Relaxed structures: ScNiGa2

In ScNiGa2, a fraction x of the Sc atoms was replaced by Lu. Every composition used one cell of 8 atoms with 2 of these sites, and the atoms and the lattice relaxed.

ScNiGa2 (Cmcm), relaxed in r2SCAN:
{"group": "Cmcm", "cell": {"a": 4.01, "b": 9.517, "c": 6.412}, "sites": [["Ga", "8f", 0, 0.3618, 0.5503], ["Ni", "4c", 0, 0.2065, 0.25], ["Sc", "4c", 0, 0.075, 0.75]]}

ScNiGa2 (Cmcm), relaxed in PBEsol:
{"group": "Cmcm", "cell": {"a": 3.994, "b": 9.452, "c": 6.376}, "sites": [["Ga", "8f", 0, 0.3627, 0.5496], ["Ni", "4c", 0, 0.2059, 0.25], ["Sc", "4c", 0, 0.0756, 0.75]]}

ScNiGa2 (Cmcm), relaxed in r2SCAN+rVV10:
{"group": "Cmcm", "cell": {"a": 4.0, "b": 9.479, "c": 6.388}, "sites": [["Ga", "8f", 0, 0.3621, 0.5502], ["Ni", "4c", 0, 0.2063, 0.25], ["Sc", "4c", 0, 0.0752, 0.75]]}

ScNiGa2 (Cmcm), relaxed in HISS:
{"group": "Cmcm", "cell": {"a": 4.008, "b": 9.423, "c": 6.439}, "sites": [["Ga", "8f", 0, 0.3609, 0.5505], ["Ni", "4c", 0, 0.2077, 0.25], ["Sc", "4c", 0, 0.0735, 0.75]]}

ScNiGa2 (Cmcm), relaxed in HSE06:
{"group": "Cmcm", "cell": {"a": 4.018, "b": 9.479, "c": 6.474}, "sites": [["Ga", "8f", 0, 0.361, 0.55], ["Ni", "4c", 0, 0.2077, 0.25], ["Sc", "4c", 0, 0.0734, 0.75]]}

LuScNi2Ga4 (Amm2), relaxed in r2SCAN+rVV10:
{"group": "Amm2", "cell": {"a": 6.443, "b": 4.028, "c": 9.61}, "sites": [["Ga", "4c", 0.1956, 0, 0.64], ["Ga", "4c", 0.2984, 0, 0.3615], ["Lu", "2b", 0.5, 0, 0.0743], ["Ni", "2a", 0, 0, 0.2064], ["Ni", "2b", 0.5, 0, 0.7915], ["Sc", "2a", 0, 0, 0.9249]]}

LuScNi2Ga4 (Amm2), relaxed in HISS:
{"group": "Amm2", "cell": {"a": 6.509, "b": 4.041, "c": 9.575}, "sites": [["Ga", "4c", 0.195, 0, 0.6417], ["Ga", "4c", 0.2983, 0, 0.36], ["Lu", "2b", 0.5, 0, 0.0723], ["Ni", "2a", 0, 0, 0.2079], ["Ni", "2b", 0.5, 0, 0.7899], ["Sc", "2a", 0, 0, 0.9265]]}

LuScNi2Ga4 (Amm2), relaxed in HSE06:
{"group": "Amm2", "cell": {"a": 6.547, "b": 4.05, "c": 9.636}, "sites": [["Ga", "4c", 0.1952, 0, 0.6416], ["Ga", "4c", 0.2977, 0, 0.3601], ["Lu", "2b", 0.5, 0, 0.0722], ["Ni", "2a", 0, 0, 0.2079], ["Ni", "2b", 0.5, 0, 0.7897], ["Sc", "2a", 0, 0, 0.9267]]}

LuNiGa2 (Cmcm), relaxed in HISS:
{"group": "Cmcm", "cell": {"a": 4.061, "b": 9.758, "c": 6.576}, "sites": [["Ga", "8f", 0, 0.3566, 0.5532], ["Lu", "4c", 0, 0.0714, 0.75], ["Ni", "4c", 0, 0.2104, 0.25]]}

LuNiGa2 (Cmcm), relaxed in HSE06:
{"group": "Cmcm", "cell": {"a": 4.069, "b": 9.822, "c": 6.617}, "sites": [["Ga", "8f", 0, 0.3567, 0.5529], ["Lu", "4c", 0, 0.0712, 0.75], ["Ni", "4c", 0, 0.2106, 0.25]]}
